Relaxed structures: CsKO2

In CsKO2, one K atom in 8 was replaced by Ca, Sr or Ba. All runs used one cell of 32 atoms, in which the atoms and the lattice relaxed.

CsKO2 (C2/c), relaxed in r2SCAN+D3(BJ):
{"group": "C2/c", "cell": {"a": 7.184, "b": 7.327, "c": 6.892, "beta": 99.83}, "sites": [["Cs", "4e", 0, 0.113, 0.75], ["K", "4e", 0, 0.4041, 0.25], ["O", "8f", 0.2363, 0.1655, 0.4382]]}

CsKO2 (C2/c), relaxed in HISS:
{"group": "C2/c", "cell": {"a": 7.179, "b": 7.398, "c": 6.915, "beta": 99.16}, "sites": [["Cs", "4e", 0, 0.1088, 0.75], ["K", "4e", 0, 0.4007, 0.25], ["O", "8f", 0.2394, 0.1685, 0.4401]]}

Ca substituting for K in CsKO2 (C2/c), 1 in 8, spin-polarized, relaxed in r2SCAN:
32
Lattice="-6.0123 0 -6.739 1.2147 -7.6505 -6.8508 -1.2147 -7.6505 6.8508" pbc="T T T"
O -3.397 -6.863 -10.49
Ca -2.095 -7.226 -8.508
K -5.547 -10.334 -8.434
O -3.764 -8.529 -7.474
O -3.911 -9.705 -6.549
O -0.793 -6.863 -6.526
O -4.115 -2.437 -6.47
Cs -2.725 -12.115 -5.09
Cs 0.911 -8.795 -5.138
Cs -2.68 -4.464 -5.074
K -2.666 -8.141 -5.001
O -4.756 -6.412 -3.844
O -1.29 -10.087 -3.694
O -1.494 -2.055 -3.615
O -4.668 -5.168 -3.014
O -1.216 -8.829 -2.881
O -4.451 -13.258 -2.836
O -1.641 -0.879 -2.69
Cs -3.31 -10.812 -1.657
K -3.31 -7.02 -1.657
Cs 0.239 -6.638 -1.698
Cs -3.31 -3.132 -1.657
K 0.142 -2.684 -1.731
Cs -6.858 -6.638 -1.615
O -2.168 -13.258 -0.478
O -5.403 -8.829 -0.433
O -1.951 -5.168 -0.3
O -1.863 -6.412 0.53
K -0.304 -13.015 1.713
Cs -0.304 -8.513 1.713
K -3.954 -8.141 1.688
K -0.304 -4.747 1.713

Ca substituting for K in CsKO2 (C2/c), 1 in 8, spin-polarized, relaxed in PBEsol:
32
Lattice="-5.9832 0 -6.7111 1.1744 -7.5236 -6.7917 -1.1744 -7.5236 6.7917" pbc="T T T"
O -3.419 -6.702 -10.423
K -5.529 -10.206 -8.408
Ca -2.111 -7.093 -8.449
O -3.757 -8.41 -7.432
O -3.922 -9.57 -6.507
O -0.802 -6.702 -6.476
O -4.109 -2.407 -6.416
Cs -2.704 -11.908 -5.053
Cs 0.881 -8.595 -5.094
Cs -2.692 -4.384 -5.054
K -2.657 -8.012 -4.982
O -4.747 -6.319 -3.835
O -1.287 -9.93 -3.691
O -1.474 -2.047 -3.599
O -4.636 -5.092 -3.008
O -1.199 -8.692 -2.874
O -4.434 -12.996 -2.812
O -1.639 -0.887 -2.675
Cs -3.285 -10.636 -1.658
K -3.285 -6.915 -1.658
Cs 0.223 -6.556 -1.692
Cs -3.285 -3.113 -1.658
K 0.133 -2.683 -1.699
Cs -6.794 -6.556 -1.623
O -2.137 -12.996 -0.503
O -5.371 -8.692 -0.441
O -1.934 -5.092 -0.307
O -1.823 -6.319 0.52
K -0.294 -12.695 1.698
Cs -0.294 -8.362 1.698
K -3.913 -8.012 1.667
K -0.294 -4.648 1.698

Ca substituting for K in CsKO2 (C2/c), 1 in 8, spin-polarized, relaxed in r2SCAN+D3(BJ):
32
Lattice="-5.9884 0 -6.6941 1.2029 -7.5784 -6.7989 -1.2029 -7.5784 6.7989" pbc="T T T"
O -3.383 -6.791 -10.421
K -5.527 -10.276 -8.372
Ca -2.092 -7.156 -8.446
O -3.769 -8.447 -7.405
O -3.903 -9.629 -6.487
O -0.801 -6.791 -6.471
O -4.108 -2.43 -6.419
Cs -2.726 -12.012 -5.062
Cs 0.902 -8.711 -5.099
K -2.664 -8.062 -4.952
Cs -2.661 -4.433 -5.032
O -4.739 -6.344 -3.816
O -1.279 -10.009 -3.675
O -1.484 -2.05 -3.606
O -4.656 -5.105 -2.983
O -1.206 -8.756 -2.855
O -4.439 -13.117 -2.815
O -1.618 -0.868 -2.689
Cs 0.235 -6.57 -1.687
K 0.14 -2.698 -1.721
Cs -3.295 -10.696 -1.647
K -3.295 -6.957 -1.647
Cs -6.825 -6.57 -1.608
Cs -3.295 -3.086 -1.647
O -2.151 -13.117 -0.48
O -5.384 -8.756 -0.439
O -1.934 -5.105 -0.311
O -1.851 -6.344 0.521
K -0.301 -12.871 1.7
Cs -0.301 -8.44 1.7
K -3.925 -8.062 1.658
K -0.301 -4.673 1.7

Sr substituting for K in CsKO2 (C2/c), 1 in 8, spin-polarized, relaxed in r2SCAN:
32
Lattice="-6.059 0 -6.795 1.1878 -7.6721 -6.8754 -1.1878 -7.6721 6.8754" pbc="T T T"
O -3.455 -6.777 -10.649
Sr -2.139 -7.227 -8.554
K -5.632 -10.398 -8.477
O -3.882 -8.617 -7.454
O -3.983 -9.816 -6.553
O -0.822 -6.777 -6.459
O -4.171 -2.452 -6.51
Cs 0.891 -8.771 -5.157
Cs -2.748 -12.17 -5.122
Cs -2.717 -4.497 -5.11
K -2.712 -8.215 -5.013
O -4.796 -6.434 -3.859
O -1.294 -10.125 -3.722
O -1.482 -2.144 -3.679
O -4.713 -5.189 -3.03
O -4.557 -13.2 -2.943
O -1.227 -8.868 -2.905
O -1.583 -0.945 -2.779
K 0.166 -2.726 -1.756
Cs -3.326 -10.796 -1.679
K -3.326 -7.026 -1.679
Cs 0.202 -6.682 -1.728
Cs -3.326 -3.166 -1.679
Cs -6.855 -6.682 -1.629
O -5.426 -8.868 -0.452
O -2.096 -13.2 -0.414
O -1.94 -5.189 -0.328
O -1.857 -6.434 0.502
K -0.297 -12.928 1.719
Cs -0.297 -8.533 1.719
K -3.941 -8.215 1.656
K -0.297 -4.767 1.719

Sr substituting for K in CsKO2 (C2/c), 1 in 8, spin-polarized, relaxed in PBEsol:
32
Lattice="-6.0202 0 -6.7678 1.1516 -7.5357 -6.8224 -1.1516 -7.5357 6.8224" pbc="T T T"
O -3.484 -6.612 -10.574
K -5.603 -10.251 -8.462
Sr -2.146 -7.088 -8.501
O -3.864 -8.493 -7.412
O -3.987 -9.677 -6.513
O -4.149 -2.411 -6.458
O -0.809 -6.612 -6.427
Cs -2.721 -11.942 -5.087
Cs 0.864 -8.561 -5.117
Cs -2.723 -4.406 -5.092
K -2.7 -8.07 -4.997
O -4.777 -6.342 -3.855
O -1.295 -9.947 -3.721
O -1.457 -2.141 -3.666
O -4.668 -5.114 -3.028
O -4.531 -12.919 -2.915
O -1.212 -8.711 -2.899
O -1.58 -0.957 -2.767
Cs -3.298 -10.609 -1.678
K -3.298 -6.923 -1.678
Cs 0.19 -6.584 -1.716
Cs -3.298 -3.15 -1.678
K 0.158 -2.715 -1.717
Cs -6.786 -6.584 -1.64
O -5.384 -8.711 -0.457
O -2.065 -12.919 -0.441
O -1.928 -5.114 -0.329
O -1.819 -6.342 0.498
K -3.896 -8.07 1.641
K -0.288 -12.584 1.706
Cs -0.288 -8.379 1.706
K -0.288 -4.669 1.706

Sr substituting for K in CsKO2 (C2/c), 1 in 8, spin-polarized, relaxed in r2SCAN+D3(BJ) (doubtful):
32
Lattice="-6.0174 0 -6.7711 1.1815 -7.5442 -6.8528 -1.1815 -7.5442 6.8528" pbc="T T T"
O -3.449 -6.624 -10.612
K -5.589 -10.272 -8.501
Sr -2.123 -7.092 -8.525
O -3.876 -8.498 -7.41
O -3.99 -9.709 -6.523
O -4.136 -2.421 -6.462
O -0.796 -6.624 -6.439
Cs -2.718 -11.991 -5.109
Cs 0.886 -8.598 -5.14
Cs -2.709 -4.447 -5.089
K -2.707 -8.081 -5.001
O -4.77 -6.352 -3.847
O -1.29 -9.965 -3.736
O -1.437 -2.164 -3.674
O -4.686 -5.108 -3.018
O -4.548 -12.922 -2.922
O -1.213 -8.714 -2.914
Cs -3.304 -10.574 -1.672
K -3.304 -6.932 -1.672
Cs 0.2 -6.562 -1.721
Cs -3.304 -3.12 -1.672
K 0.163 -2.728 -1.696
Cs -6.808 -6.562 -1.624
O -2.06 -12.922 -0.422
O -5.395 -8.714 -0.431
O -1.922 -5.108 -0.327
O -1.838 -6.352 0.502
K -0.295 -12.589 1.713
Cs -0.295 -8.425 1.713
K -3.901 -8.081 1.656
K -0.295 -4.667 1.713
O -2.732 -8.498 4.066

Ba substituting for K in CsKO2 (C2/c), 1 in 8, spin-polarized, relaxed in r2SCAN:
32
Lattice="-6.0918 0 -6.8761 1.1641 -7.623 -6.9302 -1.1641 -7.623 6.9302" pbc="T T T"
O -3.573 -6.574 -10.826
K -5.707 -10.374 -8.625
Ba -2.173 -7.142 -8.636
O -3.989 -8.672 -7.456
O -4.099 -9.896 -6.587
O -4.19 -2.428 -6.555
O -0.773 -6.574 -6.445
Cs -2.739 -12.13 -5.17
Cs 0.873 -8.63 -5.198
Cs -2.771 -4.507 -5.171
K -2.765 -8.22 -5.068
O -4.821 -6.446 -3.9
O -1.32 -10.051 -3.786
O -1.411 -2.273 -3.755
O -4.731 -5.199 -3.075
O -4.672 -12.966 -3.037
O -1.249 -8.798 -2.962
Cs 0.162 -6.652 -1.758
Cs -3.337 -10.656 -1.705
K -3.337 -7.005 -1.705
Cs -6.836 -6.652 -1.653
Cs -3.337 -3.199 -1.705
K 0.197 -2.751 -1.716
O -2.001 -12.966 -0.374
O -5.425 -8.798 -0.449
O -1.942 -5.199 -0.336
O -1.853 -6.446 0.489
K -0.291 -12.566 1.733
Cs -0.291 -8.506 1.733
K -3.909 -8.22 1.657
K -0.291 -4.769 1.733
O -2.685 -8.672 4.045

Ba substituting for K in CsKO2 (C2/c), 1 in 8, spin-polarized, relaxed in PBEsol:
32
Lattice="-6.0551 0 -6.8333 1.1304 -7.527 -6.8635 -1.1304 -7.527 6.8635" pbc="T T T"
O -3.585 -6.48 -10.731
K -5.681 -10.268 -8.559
Ba -2.18 -7.064 -8.564
O -3.959 -8.578 -7.402
O -4.083 -9.779 -6.528
O -4.173 -2.401 -6.5
O -0.775 -6.48 -6.398
Cs -2.725 -11.954 -5.127
Cs 0.848 -8.491 -5.148
Cs -2.765 -4.427 -5.138
K -2.752 -8.111 -5.03
O -4.803 -6.36 -3.883
O -1.317 -9.928 -3.765
O -1.407 -2.252 -3.737
O -4.691 -5.132 -3.055
O -4.631 -12.795 -3.006
O -1.233 -8.695 -2.938
O -1.531 -1.051 -2.863
Cs -3.31 -10.548 -1.701
K -3.31 -6.925 -1.701
Cs -6.777 -6.588 -1.658
Cs 0.157 -6.588 -1.744
Cs -3.31 -3.181 -1.701
K 0.191 -2.741 -1.706
O -5.387 -8.695 -0.464
O -1.989 -12.795 -0.395
O -1.929 -5.132 -0.347
O -1.817 -6.36 0.481
K -3.868 -8.111 1.628
K -0.283 -12.374 1.716
Cs -0.283 -8.372 1.716
K -0.283 -4.682 1.716

Ba substituting for K in CsKO2 (C2/c), 1 in 8, spin-polarized, relaxed in r2SCAN+D3(BJ):
32
Lattice="-6.0664 0 -6.8341 1.152 -7.5371 -6.8814 -1.152 -7.5371 6.8814" pbc="T T T"
O -3.578 -6.483 -10.752
K -5.686 -10.307 -8.573
Ba -2.169 -7.052 -8.578
O -3.999 -8.58 -7.393
O -4.097 -9.811 -6.53
O -4.186 -2.426 -6.501
O -0.76 -6.483 -6.404
Cs 0.864 -8.527 -5.161
Cs -2.73 -12.018 -5.14
Cs -2.76 -4.481 -5.135
K -2.76 -8.136 -5.031
O -4.806 -6.364 -3.873
O -1.305 -9.963 -3.774
O -1.394 -2.274 -3.744
O -4.664 -12.791 -3.01
O -4.724 -5.119 -3.045
O -1.234 -8.712 -2.948
Cs -3.321 -10.516 -1.697
K -3.321 -6.92 -1.697
Cs 0.165 -6.578 -1.75
Cs -3.321 -3.143 -1.697
K 0.196 -2.77 -1.701
Cs -6.807 -6.578 -1.643
O -1.979 -12.791 -0.384
O -5.409 -8.712 -0.445
O -1.918 -5.119 -0.348
O -1.836 -6.364 0.479
K -3.882 -8.136 1.637
K -0.288 -12.364 1.72
Cs -0.288 -8.415 1.72
K -0.288 -4.673 1.72
O -2.644 -8.58 4
